Relaxed structures: Zn2SnSiO6

In Zn2SnSiO6, one Zn atom in 8 (3-fold site) was replaced by Ag or In. All runs used one cell of 40 atoms, in which the atoms and the lattice relaxed.

Ag substituting for Zn (3-fold site) in Zn2SnSiO6 (R3), 1 in 8, spin-polarized, relaxed in r2SCAN:
{"group": "R3", "cell": {"a": 10.174, "c": 13.869}, "sites": [["Ag", "3a", 0, 0, 0.3608], ["O", "9b", 0.0003, 0.8597, 0.7583], ["O", "9b", 0.0213, 0.1784, 0.2384], ["O", "9b", 0.0233, 0.6771, 0.2449], ["O", "9b", 0.0234, 0.8329, 0.0902], ["O", "9b", 0.0268, 0.3352, 0.0896], ["O", "9b", 0.1532, 0.4764, 0.2422], ["O", "9b", 0.1563, 0.0146, 0.9098], ["O", "9b", 0.1564, 0.6934, 0.0931], ["Si", "3a", 0, 0, 0.8429], ["Si", "9b", 0.1654, 0.8318, 0.1766], ["Sn", "3a", 0, 0, 0.1506], ["Sn", "9b", 0.1668, 0.3345, 0.4888], ["Zn", "3a", 0, 0, 0.631], ["Zn", "9b", 0.0017, 0.5004, 0.374], ["Zn", "9b", 0.0028, 0.5016, 0.6325]]}

Ag substituting for Zn (3-fold site) in Zn2SnSiO6 (R3), 1 in 8, spin-polarized, relaxed in PBE:
{"group": "R3", "cell": {"a": 10.314, "c": 14.172}, "sites": [["Ag", "3a", 0, 0, 0.3615], ["O", "9b", 0.0209, 0.179, 0.2365], ["O", "9b", 0.0225, 0.6795, 0.2422], ["O", "9b", 0.0249, 0.835, 0.0888], ["O", "9b", 0.0285, 0.3371, 0.0894], ["O", "9b", 0.1418, 0.1384, 0.7571], ["O", "9b", 0.1542, 0.0115, 0.9067], ["O", "9b", 0.1552, 0.6928, 0.0926], ["O", "9b", 0.1553, 0.4761, 0.2405], ["Si", "3a", 0, 0, 0.8411], ["Si", "9b", 0.1654, 0.8314, 0.1755], ["Sn", "3a", 0, 0, 0.1519], ["Sn", "9b", 0.1664, 0.3334, 0.4916], ["Zn", "3a", 0, 0, 0.6292], ["Zn", "9b", 0.0027, 0.5005, 0.3857], ["Zn", "9b", 0.0037, 0.5023, 0.6321]]}

In substituting for Zn (3-fold site) in Zn2SnSiO6 (R3), 1 in 8, relaxed in r2SCAN:
{"group": "R3", "cell": {"a": 10.217, "c": 13.848}, "sites": [["In", "3a", 0, 0, 0.3552], ["O", "9b", 0.0212, 0.1716, 0.2401], ["O", "9b", 0.0253, 0.6792, 0.2434], ["O", "9b", 0.0256, 0.8282, 0.0881], ["O", "9b", 0.0277, 0.334, 0.0921], ["O", "9b", 0.1401, 0.1398, 0.7589], ["O", "9b", 0.151, 0.4736, 0.245], ["O", "9b", 0.1554, 0.0152, 0.9107], ["O", "9b", 0.1657, 0.6916, 0.0934], ["Si", "3a", 0, 0, 0.8429], ["Si", "9b", 0.1667, 0.8333, 0.1775], ["Sn", "3a", 0, 0, 0.1385], ["Sn", "9b", 0.167, 0.3343, 0.4896], ["Zn", "3a", 0, 0, 0.6315], ["Zn", "9b", 0.0051, 0.5001, 0.375], ["Zn", "9b", 0.0077, 0.5055, 0.6302]]}

In substituting for Zn (3-fold site) in Zn2SnSiO6 (R3), 1 in 8, relaxed in PBE:
{"group": "R3", "cell": {"a": 10.354, "c": 14.155}, "sites": [["In", "3a", 0, 0, 0.3568], ["O", "9b", 0.0211, 0.1723, 0.239], ["O", "9b", 0.0242, 0.6808, 0.2408], ["O", "9b", 0.0268, 0.8311, 0.087], ["O", "9b", 0.0289, 0.3354, 0.092], ["O", "9b", 0.1418, 0.1378, 0.7576], ["O", "9b", 0.1533, 0.0121, 0.9077], ["O", "9b", 0.1536, 0.4737, 0.2429], ["O", "9b", 0.1634, 0.6907, 0.0924], ["Si", "3a", 0, 0, 0.841], ["Si", "9b", 0.1666, 0.8327, 0.1764], ["Sn", "3a", 0, 0, 0.1415], ["Sn", "9b", 0.1662, 0.3334, 0.4923], ["Zn", "3a", 0, 0, 0.6302], ["Zn", "9b", 0.0054, 0.5007, 0.3854], ["Zn", "9b", 0.0087, 0.5063, 0.63]]}
